Relaxed structures: Ba3ZrRu2O9

In Ba3ZrRu2O9, one Ru atom in 4 was replaced by Sb or Bi. All runs used one cell of 30 atoms, in which the atoms and the lattice relaxed.

Ba3ZrRu2O9 (P63/mmc), relaxed in r2SCAN:
{"group": "P6_3/mmc", "cell": {"a": 5.798, "c": 14.292}, "sites": [["Ba", "2b", 0, 0, 0.25], ["Ba", "4f", "1/3", "2/3", 0.0927], ["O", "6h", 0.0211, 0.5106, 0.75], ["O", "12k", 0.1703, 0.3407, 0.5835], ["Ru", "4f", "1/3", "2/3", 0.6635], ["Zr", "2a", 0, 0, 0]]}

Ba3ZrRu2O9 (P63/mmc), relaxed in PBEsol:
{"group": "P6_3/mmc", "cell": {"a": 5.746, "c": 14.228}, "sites": [["Ba", "2b", 0, 0, 0.25], ["Ba", "4f", "1/3", "2/3", 0.0933], ["O", "6h", 0.0191, 0.5096, 0.75], ["O", "12k", 0.1707, 0.3414, 0.5834], ["Ru", "4f", "1/3", "2/3", 0.6631], ["Zr", "2a", 0, 0, 0]]}

Ba3ZrRu2O9 (P63/mmc), relaxed in r2SCAN+D3(BJ):
{"group": "P6_3/mmc", "cell": {"a": 5.779, "c": 14.257}, "sites": [["Ba", "2b", 0, 0, 0.25], ["Ba", "4f", "1/3", "2/3", 0.0929], ["O", "6h", 0.0198, 0.5099, 0.75], ["O", "12k", 0.1704, 0.3408, 0.5834], ["Ru", "4f", "1/3", "2/3", 0.6635], ["Zr", "2a", 0, 0, 0]]}

Ba3ZrRu2O9 (P63/mmc), relaxed in HSE06:
{"group": "P6_3/mmc", "cell": {"a": 5.778, "c": 14.23}, "sites": [["Ba", "2b", 0, 0, 0.25], ["Ba", "4f", "1/3", "2/3", 0.0916], ["O", "6h", 0.0237, 0.5119, 0.75], ["O", "12k", 0.1703, 0.3407, 0.5837], ["Ru", "4f", "1/3", "2/3", 0.6642], ["Zr", "2a", 0, 0, 0]]}

Sb substituting for Ru in Ba3ZrRu2O9 (P63/mmc), 1 in 4, relaxed in r2SCAN:
30
Lattice="5.8277 0 0 -2.9139 5.047 0 0 0 14.4397" pbc="T T T"
Zr 0 0 0.045
O 1.49 0.861 1.23
O 4.337 0.861 1.23
O 2.914 3.326 1.23
Ba 0 3.365 1.36
Ru 2.914 1.682 2.37
Ba 0 0 3.558
O 2.914 0.098 3.606
O 1.542 2.474 3.606
O 4.286 2.474 3.606
Ru 2.914 1.682 4.836
Ba 0 3.365 5.695
O 1.48 0.854 6.026
O 4.348 0.854 6.026
O 2.914 3.338 6.026
Zr 0 0 7.11
O 0 1.71 8.432
O -1.433 4.192 8.432
O 1.433 4.192 8.432
Ba 2.914 1.682 8.488
Sb 0 3.365 9.491
O -1.329 2.597 10.807
O 1.329 2.597 10.807
O 0 4.899 10.807
Ba 0 0 10.909
Ru 0 3.365 12.224
Ba 2.914 1.682 13.106
O 0 1.702 13.293
O -1.44 4.196 13.293
O 1.44 4.196 13.293

Sb substituting for Ru in Ba3ZrRu2O9 (P63/mmc), 1 in 4, relaxed in PBEsol:
30
Lattice="5.7795 0 0 -2.8898 5.0052 0 0 0 14.3883" pbc="T T T"
Zr 0 0 0.041
O 1.482 0.855 1.226
O 4.298 0.855 1.226
O 2.89 3.294 1.226
Ba 0 3.337 1.352
Ru 2.89 1.668 2.355
Ba 0 0 3.534
O 2.89 0.091 3.591
O 1.523 2.457 3.591
O 4.256 2.457 3.591
Ru 2.89 1.668 4.823
Ba 0 3.337 5.648
O 1.476 0.852 5.999
O 4.304 0.852 5.999
O 2.89 3.301 5.999
Zr 0 0 7.078
O 0 1.68 8.4
Ba 2.89 1.668 8.444
O -1.435 4.165 8.4
O 1.435 4.165 8.4
Sb 0 3.337 9.461
O -1.33 2.569 10.789
O 1.33 2.569 10.789
O 0 4.873 10.789
Ba 0 0 10.878
Ru 0 3.337 12.184
Ba 2.89 1.668 13.065
O 0 1.693 13.251
O -1.424 4.159 13.251
O 1.424 4.159 13.251

Sb substituting for Ru in Ba3ZrRu2O9 (P63/mmc), 1 in 4, relaxed in r2SCAN+D3(BJ):
30
Lattice="5.808 0 0 -2.904 5.0299 0 0 0 14.4011" pbc="T T T"
Zr 0 0 0.045
O 1.486 0.858 1.225
O 4.322 0.858 1.225
O 2.904 3.314 1.225
Ba 0 3.353 1.359
Ru 2.904 1.677 2.364
Ba 0 0 3.552
O 2.904 0.092 3.596
O 1.531 2.469 3.596
O 4.277 2.469 3.596
Ru 2.904 1.677 4.823
Ba 0 3.353 5.684
O 1.476 0.852 6.01
O 4.332 0.852 6.01
O 2.904 3.325 6.01
Zr 0 0 7.093
O 0 1.703 8.409
O -1.429 4.178 8.409
O 1.429 4.178 8.409
Ba 2.904 1.677 8.467
Sb 0 3.353 9.467
O -1.331 2.585 10.777
O 1.331 2.585 10.777
O 0 4.89 10.777
Ba 0 0 10.88
Ru 0 3.353 12.19
Ba 2.904 1.677 13.069
O 0 1.696 13.256
O -1.435 4.182 13.256
O 1.435 4.182 13.256

Bi substituting for Ru in Ba3ZrRu2O9 (P63/mmc), 1 in 4, relaxed in r2SCAN:
30
Lattice="5.8478 -0.002 -0.0385 -2.9256 5.0628 0.0383 -0.0996 0.057 14.8434" pbc="T T T"
Zr 5.795 0.026 0.072
O 1.47 0.872 1.288
O 4.331 0.871 1.317
O 2.9 3.348 1.288
Ba -0.045 3.397 1.423
Ru 2.889 1.704 2.423
Ba 5.795 0.026 3.603
O 1.502 2.504 3.625
O 2.887 0.139 3.677
O 4.243 2.488 3.677
Ru 2.838 1.733 4.893
Ba -0.073 3.414 5.768
O 1.362 0.959 6.035
O 2.77 3.4 6.034
O 4.242 0.924 6.179
Zr -2.959 5.08 7.276
O -1.309 4.125 8.144
Ba 2.893 1.701 8.396
O 0.153 1.51 8.704
O 1.686 4.17 8.702
Bi -0.032 3.389 9.698
Ba 5.723 0.068 11.302
O -1.451 2.683 11.425
O -0.13 4.972 11.426
O 1.184 2.688 11.493
Ru -0.167 3.467 12.666
Ba 2.773 1.77 13.564
O -0.182 1.825 13.815
O -1.626 4.309 13.761
O 1.248 4.302 13.815

Bi substituting for Ru in Ba3ZrRu2O9 (P63/mmc), 1 in 4, relaxed in PBEsol:
30
Lattice="5.7931 0.0009 -0.0439 -2.8958 5.0168 0.0434 -0.1124 0.0635 14.8393" pbc="T T T"
Zr 5.74 0.029 0.075
O 1.462 0.865 1.289
O 4.29 0.867 1.324
O 2.876 3.316 1.289
Ba -0.044 3.368 1.426
Ru 2.862 1.69 2.413
Ba 5.736 0.031 3.598
O 1.48 2.488 3.606
O 2.854 0.137 3.67
O 4.203 2.474 3.67
Ru 2.801 1.726 4.887
Ba -0.081 3.389 5.737
O 1.333 0.972 6.01
O 2.719 3.374 6.009
O 4.184 0.928 6.161
Zr -2.932 5.035 7.282
O -1.261 4.067 8.034
Ba 2.853 1.697 8.337
O 0.189 1.467 8.72
O 1.717 4.119 8.719
Bi -0.049 3.371 9.692
Ba 5.649 0.081 11.302
O -1.472 2.659 11.481
O 1.164 2.67 11.525
O -0.146 4.958 11.484
Ru -0.184 3.447 12.685
Ba 2.729 1.766 13.55
O -0.196 1.825 13.831
O -1.622 4.276 13.778
O 1.214 4.268 13.832

Bi substituting for Ru in Ba3ZrRu2O9 (P63/mmc), 1 in 4, relaxed in r2SCAN+D3(BJ):
30
Lattice="5.8281 -0.0022 -0.0419 -2.916 5.0458 0.0413 -0.1084 0.0609 14.7752" pbc="T T T"
Zr 5.772 0.027 0.063
O 1.466 0.869 1.275
O 4.315 0.869 1.308
O 2.89 3.335 1.276
Ba -0.047 3.387 1.42
Ru 2.878 1.698 2.411
Ba 5.774 0.026 3.584
O 1.49 2.499 3.608
O 2.875 0.133 3.662
O 4.232 2.484 3.662
Ru 2.826 1.728 4.875
Ba -0.075 3.403 5.746
O 1.352 0.957 6.013
O 2.757 3.39 6.012
O 4.219 0.924 6.162
Zr -2.953 5.065 7.249
O -1.303 4.112 8.119
Ba 2.886 1.693 8.398
O 0.152 1.503 8.679
O 1.684 4.156 8.678
Bi -0.033 3.378 9.66
Ba 5.698 0.069 11.241
O -1.459 2.676 11.34
O -0.139 4.965 11.343
O 1.178 2.68 11.43
Ru -0.18 3.462 12.601
Ba 2.752 1.769 13.496
O -0.197 1.825 13.746
O -1.637 4.302 13.685
O 1.227 4.294 13.747
